Ti2PtCuAl2 (P-6m2)

The starting structure is a calculated one from the Open Quantum Materials Database.

How was it computed?
r2SCAN: meta-GGA DFT (our DFT code), gave the structure
HSE06: hybrid DFT (our DFT code), relaxed for itself

Computing times, on virtual CPUs of a shared AMD EPYC server
Method | k-points | One run
r2SCAN (our DFT code) | 10×10×7 | 38 s on 1 CPU
TM (VASP) | 10×10×7 | not given
r2SCAN+SOC (our DFT code) | 10×10×7 | 1.9 min on 1 CPU
HSE06 (our DFT code) | 8×8×6 | 70 s on 4 CPUs
HSEsol+SOC (our DFT code) | 8×8×6 | 3.2 min on 16 CPUs
One run is the wall time to compute the 6-atom cell from scratch, at fixed geometry with those k-points, plus any analysis of its bands, orbitals and charges, which differs between methods.

The plasma energy is the unscreened one, from the bands' slopes on the Fermi surface, which was sampled on a fine grid of its own, and not on the k-mesh. It is not the plasmon's energy, which is shifted by transitions between bands. Among metals that have been measured, Drude fits to optical data mostly come within 10% of such values for simple and noble metals. They are up to about 40% lower for transition metals and their compounds, and lower still for strongly correlated ones. The mean over directions is a root mean square, and can be far from the value in any one direction: here the values in the basal plane and along c differ by a factor of up to 2.3. Spin-orbit coupling can matter with Pt: in tests on metals with 5d elements, it lowered the plasma energy by 5% typically and 17% at most. The product ρλ of resistivity and mean free path follows from the Fermi surface alone, which was sampled on a fine grid of its own, and not on the k-mesh. It assumes one mean free path λ for all electrons, and gives neither ρ nor λ by itself. The smaller it is, the less resistivity a thin film's or wire's surfaces add. As a guide to real films it is rough: among metals that have been measured, fits to resistivity against thickness match it for some, and are larger for most, at times tenfold. The mean over directions is a harmonic one, and can be far from the value in any one direction: here the values in the basal plane and along c differ by a factor of up to 4.5. Spin-orbit coupling can matter with Pt: in tests on W and Pt, it raised ρλ by 10 to 25%. HSE06 tends to make a metal's bands too wide and its moments too large, so a GGA is often nearer to measurement.

What does the calculation predict?
Property | r2SCAN | HSE06
Formation energy (eV/atom) | −0.645 | −0.657
Volume per atom (Å³) | 14.95 | 14.96
Drude plasma energy (mean over directions), in eV | 4.17 | n/a
Resistivity times mean free path, ρλ (mean over directions), in 10⁻¹⁶ Ω m² | 10.0 | n/a

It has no band gap in r2SCAN, and the states at the Fermi level are mainly Ti d. It has none in HSE06 or HSEsol+SOC either.

What is known of its stability?
At 0 K, PBEsol in our DFT code finds an imaginary vibration in a supercell of 192 atoms, which may only come from too few k-points, though HSE06 finds no imaginary vibration at the zone centre.

Where are the atoms?
data_Ti2PtCuAl2
_symmetry_space_group_name_H-M 'P-6m2'
_symmetry_Int_Tables_number 187
_cell_length_a 4.346
_cell_length_b 4.346
_cell_length_c 5.482
_cell_angle_alpha 90
_cell_angle_beta 90
_cell_angle_gamma 120
loop_
_atom_site_label
_atom_site_fract_x
_atom_site_fract_y
_atom_site_fract_z
Al1 0.3333 0.6667 0.5
Al2 0.6667 0.3333 0
Ti1 0 0 0.2509
Cu1 0.6667 0.3333 0.5
Pt1 0.3333 0.6667 0